Trigonal CuBiNCl from first principles

The starting structure is that of PbS (Fm-3m), with S replaced by equal parts of N and Cl and Pb replaced by equal parts of Cu and Bi in one ordered arrangement.

The geometry is from rev-vdW-DF2 (Quantum ESPRESSO, 50 Ry cutoff) under symmetry constraints. Single-point runs followed with the hybrid HSE06 (VASP) and r2SCAN+rVV10 (VASP).

Computing times, on virtual CPUs of a shared server
Method | k-points | One run
rev-vdW-DF2 (Quantum ESPRESSO) | 9×9×9 | 2.9 min on 6 CPUs
r2SCAN+rVV10 (VASP) | 9×9×9 | not given
HSE06 (VASP) | 5×5×5 | not given
One run is the wall time to compute the 4-atom cell from scratch, at fixed geometry with those k-points, plus any analysis of its bands, orbitals and charges, which differs between methods.

A machine-learned potential finds that this structure, once disturbed, distorts and gains at least 203 meV per atom. The HSE06 k-mesh misses a band edge, which was reached by a step of 0.10 eV along the rev-vdW-DF2 bands. Spin-orbit coupling is left out of the properties listed below, though the crystal holds Bi.

Band gap (eV): rev-vdW-DF2 gives 0.32, HSE06 gives 0.98, r2SCAN+rVV10 gives 0.40
Formation energy (eV/atom): rev-vdW-DF2 gives 0.133
Volume per atom (Å³): rev-vdW-DF2 gives 17.65

In rev-vdW-DF2 the gap is indirect; the valence edge is mainly Cu d and N p. Local-orbital LDA in the program SIESTA disagrees on the formation energy, giving −0.016 eV/atom.

In rev-vdW-DF2 it is unstable against its elements.

The crystal is trigonal (R3m). Its primitive cell in fractional coordinates:
a, b, c = 3.535, 3.535, 6.836 Å; α, β, γ = 90°, 104.98°, 120°
N 0.4931 0.2465 0.7396
Cl 0.5509 0.7754 0.3263
Cu 0.0129 0.5065 0.5194
Bi 0.9431 0.9715 0.9146

Cu has 3 Cl at 2.40 and 3 N at 2.50 Å; Bi has 3 N at 2.34 Å.